MgCdSn2O4 (Pmm2)

The starting structure is that of SnO (P4/nmm), with 1/4 of the Sn replaced by Cd and 1/4 of the Sn replaced by Mg in one ordered arrangement.

Method
Structure relaxed by r2SCAN+D3(BJ) in the program VASP. Relaxed separately: the hybrid HSE06+D3 (VASP) and rev-vdW-DF2 (VASP).

Computing times, on virtual CPUs of a shared AMD EPYC server
Method | k-points | One run
r2SCAN+D3(BJ) (VASP) | 7×3×5 | 3.7 min on 1 CPU
rev-vdW-DF2 (VASP) | 7×3×5 | 2.2 min on 1 CPU
r2SCAN+rVV10 (VASP) | 7×3×5 | 4 min on 1 CPU
TASK (VASP) | 7×3×5 | 14 min on 1 CPU
HSE06+D3 (VASP) | 4×2×3 | 7.7 min on 8 CPUs
sX-LDA (VASP) | 4×2×3 | 8.6 min on 8 CPUs
One run is the wall time to compute the 8-atom cell from scratch, at fixed geometry with those k-points, plus any analysis of its bands, orbitals and charges, which differs between methods. Semilocal runs correct the energies, forces and stresses of HSE06+D3 (VASP) for a coarse k-mesh, and a single run's time leaves them out.

A machine-learned potential finds that this structure, once disturbed, distorts and gains at least 104 meV per atom. Optical values are for the mean permittivity over polarisations, from direct transitions, broadened by 0.1 eV or more, and lack excitons, local fields and phonons. They have a k-mesh of their own (18×8×12), which can leave them a few per cent off. For HSE06+D3 they come from its own bands, often on a coarser mesh. The onset of absorption is not the band gap. In tests on known crystals, it was typically 23% too low in PBEsol and 8% too low in r2SCAN, but 9% too high with the hybrid HSE06. In tests on transparent crystals, the index at 589 nm was typically 11% too high in PBEsol and 6% too high in r2SCAN, and 3 or 4% off with the hybrid HSE06. HSE06+D3 (VASP): In tests on layered crystals, this functional mostly had a layer's own lattice within 1%, but put the layers 2 to 3% too far apart. The HSE06+D3 k-mesh is coarse, which can put its gap about 0.1 eV off.

Structure
{"space_group": "Pmm2 (No. 25)", "abc_angstrom": [3.509, 8.205, 4.647], "angles": [90, 90, 90], "sites": [["O", "2h", 0.5, 0.2379, 0.9427], ["O", "1a", 0, 0, 0.1463], ["O", "1b", 0, 0.5, 0.9501], ["Mg", "1c", 0.5, 0, 0.9612], ["Cd", "1d", 0.5, 0.5, 0.6678], ["Sn", "2g", 0, 0.279, 0.1946]]}

Mg has 4 O at 1.95 Å; Cd has 4 O at 2.19 to 2.50 Å; Sn has 4 O at 2.14 to 2.30 Å.

Properties
Property | r2SCAN+D3(BJ) | HSE06+D3 | rev-vdW-DF2
Band gap (eV) | 0.60 | 0.93 | 0.52
Formation energy (eV/atom) | −1.577 | n/a | −1.544
Volume per atom (Å³) | 16.73 | 16.94 | 17.19
Onset of strong absorption (10 per μm), in eV | 1.58 | 2.07 | 1.30
Reflectance at 589 nm (%) | 26.0 | 20.5 | 23.7
Refractive index at 589 nm | 2.67 | 2.55 | 2.26

In r2SCAN+D3(BJ) the gap is nearly direct; the valence edge is mainly Sn s, O p and Sn p.

Stability
At 0 K, rev-vdW-DF2 finds it unstable against strain.